Relaxed structures: Sr2Au4ZnGe3

One point defect at a time was put into Sr2Au4ZnGe3: Ge vacancy (5-fold site); Au vacancy (site 2 of 3); C interstitial. The perfect cell has 30 atoms. Its lattice was held, and the atoms relaxed.

Sr2Au4ZnGe3 (P-4m2), relaxed in r2SCAN:
{"group": "P-4m2", "cell": {"a": 4.489, "c": 10.573}, "sites": [["Au", "1a", 0, 0, 0], ["Au", "1b", 0.5, 0.5, 0], ["Au", "2g", 0, 0.5, 0.3735], ["Ge", "1d", 0, 0, 0.5], ["Ge", "2g", 0, 0.5, 0.132], ["Sr", "2g", 0, 0.5, 0.753], ["Zn", "1c", 0.5, 0.5, 0.5]]}

Sr2Au4ZnGe3 (P-4m2), relaxed in PBEsol:
{"group": "P-4m2", "cell": {"a": 4.451, "c": 10.514}, "sites": [["Au", "1a", 0, 0, 0], ["Au", "1b", 0.5, 0.5, 0], ["Au", "2g", 0, 0.5, 0.3727], ["Ge", "1d", 0, 0, 0.5], ["Ge", "2g", 0, 0.5, 0.132], ["Sr", "2g", 0, 0.5, 0.7523], ["Zn", "1c", 0.5, 0.5, 0.5]]}

A neutral Ge vacancy (5-fold site) in Sr2Au4ZnGe3 (P-4m2), 30-atom cell, relaxed in r2SCAN:
29
Lattice="4.4893 4.4893 0 -4.4893 8.9786 0 0 0 10.573" pbc="T T T"
Au 0.045 0.159 0.041
Au 2.058 2.215 0.018
Au -0.045 4.33 0.041
Au 2.431 6.764 0.018
Ge 2.245 4.489 1.256
Ge -2.207 8.961 1.397
Ge 2.207 8.996 1.397
Sr -0.026 6.738 2.578
Sr 0.026 11.219 2.578
Sr 0 2.245 2.67
Au 2.245 4.489 3.813
Au -2.238 4.485 3.968
Au -2.252 8.983 3.968
Ge 0.035 4.589 5.271
Zn -2.245 6.734 5.333
Zn 2.114 6.683 5.254
Ge 0 8.979 5.329
Zn -2.114 11.274 5.254
Ge -0.035 13.368 5.271
Au 0 2.245 6.311
Au -0.028 6.751 6.729
Au 0.028 11.206 6.729
Sr -2.205 4.447 7.962
Sr 2.245 4.489 8.015
Sr -2.285 9.021 7.962
Ge 0.084 6.694 9.27
Ge -0.084 11.263 9.27
Au -2.245 6.734 10.568
Au 0 8.979 10.569

A neutral Ge vacancy (5-fold site) in Sr2Au4ZnGe3 (P-4m2), 30-atom cell, relaxed in PBEsol:
29
Lattice="4.4514 4.4514 0 -4.4514 8.9028 0 0 0 10.5143" pbc="T T T"
Au 0.035 0.169 0.019
Au 2.026 2.204 0
Au -0.035 4.282 0.019
Au 2.425 6.699 0
Ge 2.226 4.451 1.268
Ge -2.195 8.89 1.383
Ge 2.195 8.915 1.383
Sr -0.021 6.679 2.566
Sr 0.021 11.126 2.566
Sr 0 2.226 2.663
Au 2.226 4.451 3.806
Au -2.217 4.45 3.928
Au -2.234 8.904 3.928
Ge 0.027 4.547 5.247
Zn 2.105 6.64 5.229
Zn -2.105 11.165 5.229
Ge -0.027 13.259 5.247
Zn -2.226 6.677 5.298
Ge 0 8.903 5.293
Au 0 2.226 6.325
Au -0.029 6.698 6.703
Au 0.029 11.108 6.703
Sr -2.186 4.409 7.917
Sr 2.226 4.451 7.949
Sr -2.266 8.945 7.917
Ge 0.091 6.625 9.232
Ge -0.091 11.181 9.232
Au -2.226 6.677 10.509
Au 0 8.903 10.513

A neutral Au vacancy (site 2 of 3) in Sr2Au4ZnGe3 (P-4m2), 30-atom cell, relaxed in r2SCAN:
{"group": "C222", "cell": {"a": 6.349, "b": 19.047, "c": 10.573}, "sites": [["Au", "2a", 0, 0, 0], ["Au", "4g", 0, 0.1749, 0], ["Au", "4g", 0, 0.3378, 0], ["Au", "4k", 0.25, 0.25, 0.3843], ["Au", "8l", 0.2494, 0.4189, 0.6358], ["Ge", "2d", 0, 0, 0.5], ["Ge", "4h", 0, 0.3382, 0.5], ["Ge", "4k", 0.25, 0.25, 0.1382], ["Ge", "8l", 0.2415, 0.0853, 0.8771], ["Sr", "4k", 0.25, 0.25, 0.7469], ["Sr", "8l", 0.2462, 0.4176, 0.2392], ["Zn", "2c", 0, 0.5, 0.5], ["Zn", "4h", 0, 0.1602, 0.5]]}

A neutral Au vacancy (site 2 of 3) in Sr2Au4ZnGe3 (P-4m2), 30-atom cell, relaxed in PBEsol:
{"group": "C222", "cell": {"a": 6.295, "b": 18.886, "c": 10.514}, "sites": [["Au", "2a", 0, 0, 0], ["Au", "4g", 0, 0.1734, 0], ["Au", "4g", 0, 0.3354, 0], ["Au", "4k", 0.25, 0.25, 0.3831], ["Au", "8l", 0.2491, 0.419, 0.6367], ["Ge", "2d", 0, 0, 0.5], ["Ge", "4h", 0, 0.3381, 0.5], ["Ge", "4k", 0.25, 0.25, 0.1385], ["Ge", "8l", 0.2464, 0.0843, 0.8782], ["Sr", "4k", 0.25, 0.25, 0.7466], ["Sr", "8l", 0.2476, 0.4172, 0.2406], ["Zn", "2c", 0, 0.5, 0.5], ["Zn", "4h", 0, 0.1604, 0.5]]}

A neutral C interstitial in Sr2Au4ZnGe3 (P-4m2), 30-atom cell, relaxed in r2SCAN:
31
Lattice="4.4893 4.4893 0 -4.4893 8.9786 0 0 0 10.573" pbc="T T T"
Au 2.159 6.667 0.038
Au 0.055 4.514 0.064
Au -2.104 11.177 0.08
Au 0.002 13.235 0.127
Ge -2.24 4.485 1.306
Ge 2.251 4.449 1.458
Ge -2.262 8.955 1.497
Sr -0.012 6.804 2.549
Sr 0.008 2.258 2.599
Sr -0.031 11.171 2.735
Au 2.152 9.042 3.811
Au 2.379 4.606 3.959
Au -2.269 8.904 4.076
Ge -0.004 4.872 5.002
Zn 1.963 2.26 5.269
C -0.015 2.996 5.262
Zn 2.468 6.823 5.32
Ge 0.052 8.881 5.295
Zn -2.21 6.644 5.369
Ge -0.019 13.396 5.414
Au -0.131 11.102 6.522
Au 0.133 6.744 6.698
Au -0.021 2.099 7.177
Sr 2.227 4.412 8.023
Sr -2.201 4.452 8.037
Sr -2.261 8.896 7.97
Ge 0.009 11.121 9.088
Ge -0.027 6.714 9.193
Ge 0.038 2.112 9.58
Au -2.28 6.753 10.565
Au -0.057 8.944 10.572

A neutral C interstitial in Sr2Au4ZnGe3 (P-4m2), 30-atom cell, relaxed in PBEsol:
31
Lattice="4.4514 4.4514 0 -4.4514 8.9028 0 0 0 10.5143" pbc="T T T"
Au 2.134 6.626 0.043
Au -0.045 8.872 0.005
Au 0.041 4.479 0.057
Au -2.079 11.08 0.082
Au 0.005 13.123 0.116
Ge -2.224 4.45 1.319
Ge 2.23 4.417 1.437
Ge -2.239 8.877 1.482
Sr -0.012 6.745 2.549
Sr 0.011 2.24 2.591
Sr -0.028 11.08 2.725
Au 2.138 8.958 3.809
Au 2.351 4.548 3.92
Au -2.252 8.831 4.03
Ge -0.001 4.82 4.98
Zn 1.97 2.241 5.241
C -0.011 2.932 5.227
Zn 2.435 6.75 5.288
Ge 0.035 8.811 5.263
Zn -2.196 6.601 5.35
Ge -0.017 13.312 5.378
Au -0.129 11.021 6.495
Au 0.132 6.687 6.662
Au -0.019 2.077 7.134
Sr -2.24 8.825 7.927
Sr -2.18 4.413 7.976
Sr 2.205 4.376 7.982
Ge 0.018 11.026 9.031
Ge -0.034 6.662 9.14
Ge 0.037 2.098 9.532
Au -2.26 6.688 10.51
